Relaxed structures: TiSi2

In TiSi2, one Ti atom in 12 was replaced by Ag, Cd or Sn. All runs used one cell of 36 atoms, in which the atoms and the lattice relaxed.

TiSi2 (Fddd), relaxed in r2SCAN+SOC:
{"group": "Fddd", "origin": 2, "cell": {"a": 4.777, "b": 8.223, "c": 8.527}, "sites": [["Si", "16f", 0.125, 0.2875, 0.125], ["Ti", "8b", 0.125, 0.125, 0.625]]}

Ag substituting for Ti in TiSi2 (Fddd), 1 in 12, relaxed in r2SCAN:
{"group": "C222", "cell": {"a": 8.569, "b": 14.309, "c": 8.281}, "sites": [["Ag", "2c", 0, 0.5, 0.5], ["Si", "4i", 0, 0, 0.3422], ["Si", "4j", 0, 0.5, 0.1477], ["Si", "4k", 0.25, 0.25, 0.5829], ["Si", "4k", 0.25, 0.25, 0.9118], ["Si", "8l", 0.0005, 0.1654, 0.8388], ["Si", "8l", 0.0038, 0.3257, 0.6712], ["Si", "8l", 0.2444, 0.0852, 0.402], ["Si", "8l", 0.2495, 0.4171, 0.0908], ["Ti", "2a", 0, 0, 0], ["Ti", "4g", 0, 0.3329, 0], ["Ti", "4h", 0, 0.166, 0.5], ["Ti", "4k", 0.25, 0.25, 0.2521], ["Ti", "8l", 0.2492, 0.4176, 0.7512]]}

Ag substituting for Ti in TiSi2 (Fddd), 1 in 12, relaxed in PBEsol:
{"group": "C222", "cell": {"a": 8.547, "b": 14.25, "c": 8.219}, "sites": [["Ag", "2c", 0, 0.5, 0.5], ["Si", "4i", 0, 0, 0.3405], ["Si", "4j", 0, 0.5, 0.1499], ["Si", "4k", 0.25, 0.25, 0.5824], ["Si", "4k", 0.25, 0.25, 0.9132], ["Si", "8l", 0.0004, 0.1653, 0.8376], ["Si", "8l", 0.0031, 0.3263, 0.6713], ["Si", "8l", 0.2447, 0.0852, 0.404], ["Si", "8l", 0.2497, 0.4171, 0.0893], ["Ti", "2a", 0, 0, 0], ["Ti", "4g", 0, 0.333, 0], ["Ti", "4h", 0, 0.1663, 0.5], ["Ti", "4k", 0.25, 0.25, 0.2522], ["Ti", "8l", 0.2493, 0.4175, 0.7508]]}

Ag substituting for Ti in TiSi2 (Fddd), 1 in 12, relaxed in r2SCAN+SOC:
{"group": "C222", "cell": {"a": 8.565, "b": 14.307, "c": 8.284}, "sites": [["Ag", "2c", 0, 0.5, 0.5], ["Si", "4i", 0, 0, 0.3422], ["Si", "4j", 0, 0.5, 0.1475], ["Si", "4k", 0.25, 0.25, 0.5828], ["Si", "4k", 0.25, 0.25, 0.9119], ["Si", "8l", 0.0005, 0.1654, 0.8388], ["Si", "8l", 0.0038, 0.3258, 0.6712], ["Si", "8l", 0.2445, 0.0852, 0.4019], ["Si", "8l", 0.2496, 0.4171, 0.0909], ["Ti", "2a", 0, 0, 0], ["Ti", "4g", 0, 0.333, 0], ["Ti", "4h", 0, 0.166, 0.5], ["Ti", "4k", 0.25, 0.25, 0.2521], ["Ti", "8l", 0.2492, 0.4175, 0.7513]]}

Cd substituting for Ti in TiSi2 (Fddd), 1 in 12, relaxed in r2SCAN:
{"group": "C222", "cell": {"a": 8.598, "b": 14.337, "c": 8.311}, "sites": [["Cd", "2c", 0, 0.5, 0.5], ["Si", "4i", 0, 0, 0.3423], ["Si", "4j", 0, 0.5, 0.1463], ["Si", "4k", 0.25, 0.25, 0.5822], ["Si", "4k", 0.25, 0.25, 0.9104], ["Si", "8l", 0.0015, 0.1648, 0.8395], ["Si", "8l", 0.0051, 0.3237, 0.6737], ["Si", "8l", 0.2399, 0.0867, 0.3976], ["Si", "8l", 0.2489, 0.4172, 0.0892], ["Ti", "2a", 0, 0, 0], ["Ti", "4g", 0, 0.3327, 0], ["Ti", "4h", 0, 0.1663, 0.5], ["Ti", "4k", 0.25, 0.25, 0.2505], ["Ti", "8l", 0.2488, 0.4178, 0.7505]]}

Cd substituting for Ti in TiSi2 (Fddd), 1 in 12, relaxed in PBEsol:
{"group": "C222", "cell": {"a": 8.576, "b": 14.278, "c": 8.243}, "sites": [["Cd", "2c", 0, 0.5, 0.5], ["Si", "4i", 0, 0, 0.3405], ["Si", "4j", 0, 0.5, 0.1483], ["Si", "4k", 0.25, 0.25, 0.5816], ["Si", "4k", 0.25, 0.25, 0.9119], ["Si", "8l", 0.0013, 0.1648, 0.8381], ["Si", "8l", 0.0041, 0.3245, 0.6735], ["Si", "8l", 0.2404, 0.0866, 0.4006], ["Si", "8l", 0.2492, 0.4172, 0.088], ["Ti", "2a", 0, 0, 0], ["Ti", "4g", 0, 0.3327, 0], ["Ti", "4h", 0, 0.1666, 0.5], ["Ti", "4k", 0.25, 0.25, 0.2507], ["Ti", "8l", 0.2488, 0.4177, 0.75]]}

Cd substituting for Ti in TiSi2 (Fddd), 1 in 12, relaxed in r2SCAN+SOC:
{"group": "C222", "cell": {"a": 8.595, "b": 14.337, "c": 8.311}, "sites": [["Cd", "2c", 0, 0.5, 0.5], ["Si", "4i", 0, 0, 0.3423], ["Si", "4j", 0, 0.5, 0.1462], ["Si", "4k", 0.25, 0.25, 0.582], ["Si", "4k", 0.25, 0.25, 0.9105], ["Si", "8l", 0.0014, 0.1648, 0.8394], ["Si", "8l", 0.0051, 0.3238, 0.6735], ["Si", "8l", 0.24, 0.0867, 0.3978], ["Si", "8l", 0.2489, 0.4172, 0.0893], ["Ti", "2a", 0, 0, 0], ["Ti", "4g", 0, 0.3327, 0], ["Ti", "4h", 0, 0.1663, 0.5], ["Ti", "4k", 0.25, 0.25, 0.2505], ["Ti", "8l", 0.2487, 0.4178, 0.7505]]}

Sn substituting for Ti in TiSi2 (Fddd), 1 in 12, relaxed in r2SCAN:
{"group": "C222", "cell": {"a": 8.638, "b": 14.334, "c": 8.311}, "sites": [["Si", "4i", 0, 0, 0.343], ["Si", "4j", 0, 0.5, 0.144], ["Si", "4k", 0.25, 0.25, 0.5829], ["Si", "4k", 0.25, 0.25, 0.9091], ["Si", "8l", 0.0025, 0.1644, 0.8403], ["Si", "8l", 0.0061, 0.3217, 0.6765], ["Si", "8l", 0.2366, 0.0874, 0.3978], ["Si", "8l", 0.2489, 0.4173, 0.0892], ["Sn", "2c", 0, 0.5, 0.5], ["Ti", "2a", 0, 0, 0], ["Ti", "4g", 0, 0.3332, 0], ["Ti", "4h", 0, 0.1671, 0.5], ["Ti", "4k", 0.25, 0.25, 0.2496], ["Ti", "8l", 0.2476, 0.4179, 0.7486]]}

Sn substituting for Ti in TiSi2 (Fddd), 1 in 12, relaxed in PBEsol:
{"group": "C222", "cell": {"a": 8.617, "b": 14.282, "c": 8.248}, "sites": [["Si", "4i", 0, 0, 0.3412], ["Si", "4j", 0, 0.5, 0.1457], ["Si", "4k", 0.25, 0.25, 0.5823], ["Si", "4k", 0.25, 0.25, 0.9108], ["Si", "8l", 0.0023, 0.1643, 0.8388], ["Si", "8l", 0.0048, 0.3225, 0.6762], ["Si", "8l", 0.2369, 0.0874, 0.4004], ["Si", "8l", 0.2492, 0.4172, 0.0877], ["Sn", "2c", 0, 0.5, 0.5], ["Ti", "2a", 0, 0, 0], ["Ti", "4g", 0, 0.3333, 0], ["Ti", "4h", 0, 0.1674, 0.5], ["Ti", "4k", 0.25, 0.25, 0.2495], ["Ti", "8l", 0.2478, 0.4177, 0.7483]]}

Sn substituting for Ti in TiSi2 (Fddd), 1 in 12, relaxed in r2SCAN+SOC:
{"group": "C222", "cell": {"a": 8.636, "b": 14.331, "c": 8.313}, "sites": [["Si", "4i", 0, 0, 0.343], ["Si", "4j", 0, 0.5, 0.144], ["Si", "4k", 0.25, 0.25, 0.5828], ["Si", "4k", 0.25, 0.25, 0.9092], ["Si", "8l", 0.0025, 0.1644, 0.8403], ["Si", "8l", 0.0062, 0.3217, 0.6764], ["Si", "8l", 0.2367, 0.0874, 0.3976], ["Si", "8l", 0.2488, 0.4173, 0.0893], ["Sn", "2c", 0, 0.5, 0.5], ["Ti", "2a", 0, 0, 0], ["Ti", "4g", 0, 0.3332, 0], ["Ti", "4h", 0, 0.167, 0.5], ["Ti", "4k", 0.25, 0.25, 0.2497], ["Ti", "8l", 0.2476, 0.418, 0.7486]]}
